Relaxed structures: Ta3WN4

One point defect at a time was put into Ta3WN4: Ta vacancy (site 1 of 2); Ta-on-W antisite. The perfect cell has 32 atoms. Its lattice was held, and the atoms relaxed.

Ta3WN4 (P-6m2), relaxed in r2SCAN (VASP):
{"group": "P-6m2", "cell": {"a": 2.929, "c": 11.493}, "sites": [["N", "2i", "2/3", "1/3", 0.122], ["N", "2i", "2/3", "1/3", 0.3739], ["Ta", "1b", 0, 0, 0.5], ["Ta", "2g", 0, 0, 0.2484], ["W", "1a", 0, 0, 0]]}

Ta3WN4 (P-6m2), relaxed in PBEsol (VASP):
{"group": "P-6m2", "cell": {"a": 2.914, "c": 11.438}, "sites": [["N", "2i", "2/3", "1/3", 0.1221], ["N", "2i", "2/3", "1/3", 0.374], ["Ta", "1b", 0, 0, 0.5], ["Ta", "2g", 0, 0, 0.2484], ["W", "1a", 0, 0, 0]]}

A neutral Ta vacancy (site 1 of 2) in Ta3WN4 (P-6m2), 32-atom cell, relaxed in r2SCAN (VASP):
{"group": "P3m1", "cell": {"a": 5.859, "c": 11.493}, "sites": [["N", "1b", "1/3", "2/3", 0.1194], ["N", "1b", "1/3", "2/3", 0.372], ["N", "1b", "1/3", "2/3", 0.6276], ["N", "1b", "1/3", "2/3", 0.8746], ["N", "3d", 0.3313, 0.1656, 0.121], ["N", "3d", 0.332, 0.166, 0.3736], ["N", "3d", 0.3374, 0.1687, 0.885], ["N", "3d", 0.3423, 0.1711, 0.6228], ["Ta", "1a", 0, 0, 0.2497], ["Ta", "1a", 0, 0, 0.5091], ["Ta", "3d", 0.0002, 0.5001, 0.2491], ["Ta", "3d", 0.5014, 0.0028, 0.5008], ["Ta", "3d", 0.5042, 0.0084, 0.7494], ["W", "1a", 0, 0, 0.9938], ["W", "3d", 0.5024, 0.0049, 0.9992]]}

A neutral Ta vacancy (site 1 of 2) in Ta3WN4 (P-6m2), 32-atom cell, relaxed in PBEsol (VASP):
{"group": "P3m1", "cell": {"a": 5.827, "c": 11.438}, "sites": [["N", "1b", "1/3", "2/3", 0.1196], ["N", "1b", "1/3", "2/3", 0.3724], ["N", "1b", "1/3", "2/3", 0.6277], ["N", "1b", "1/3", "2/3", 0.8742], ["N", "3d", 0.3313, 0.1656, 0.1212], ["N", "3d", 0.3319, 0.1659, 0.3739], ["N", "3d", 0.3372, 0.1686, 0.8841], ["N", "3d", 0.3423, 0.1712, 0.623], ["Ta", "1a", 0, 0, 0.2495], ["Ta", "1a", 0, 0, 0.5088], ["Ta", "3d", 0.0002, 0.5001, 0.249], ["Ta", "3d", 0.5014, 0.0027, 0.5009], ["Ta", "3d", 0.5041, 0.0081, 0.7496], ["W", "1a", 0, 0, 0.9937], ["W", "3d", 0.5025, 0.0049, 0.9992]]}

A neutral Ta-on-W antisite in Ta3WN4 (P-6m2), 32-atom cell, relaxed in r2SCAN (VASP):
{"group": "P-6m2", "cell": {"a": 5.859, "c": 11.493}, "sites": [["N", "2h", "1/3", "2/3", 0.1223], ["N", "2h", "1/3", "2/3", 0.3738], ["N", "6n", 0.3331, 0.1666, 0.1224], ["N", "6n", 0.3339, 0.1669, 0.3742], ["Ta", "1a", 0, 0, 0], ["Ta", "1b", 0, 0, 0.5], ["Ta", "2g", 0, 0, 0.2495], ["Ta", "3k", 0.5, 0, 0.5], ["Ta", "6n", 0.5002, 0.0003, 0.2488], ["W", "3j", 0.5016, 0.0032, 0]]}

A neutral Ta-on-W antisite in Ta3WN4 (P-6m2), 32-atom cell, relaxed in PBEsol (VASP):
{"group": "P-6m2", "cell": {"a": 5.827, "c": 11.438}, "sites": [["N", "2h", "1/3", "2/3", 0.1222], ["N", "2h", "1/3", "2/3", 0.3738], ["N", "6n", 0.3337, 0.1669, 0.1225], ["N", "6n", 0.3338, 0.1669, 0.3742], ["Ta", "1a", 0, 0, 0], ["Ta", "1b", 0, 0, 0.5], ["Ta", "2g", 0, 0, 0.2493], ["Ta", "3k", 0.5, 0, 0.5], ["Ta", "6n", 0.5002, 0.0003, 0.2488], ["W", "3j", 0.5011, 0.0021, 0]]}
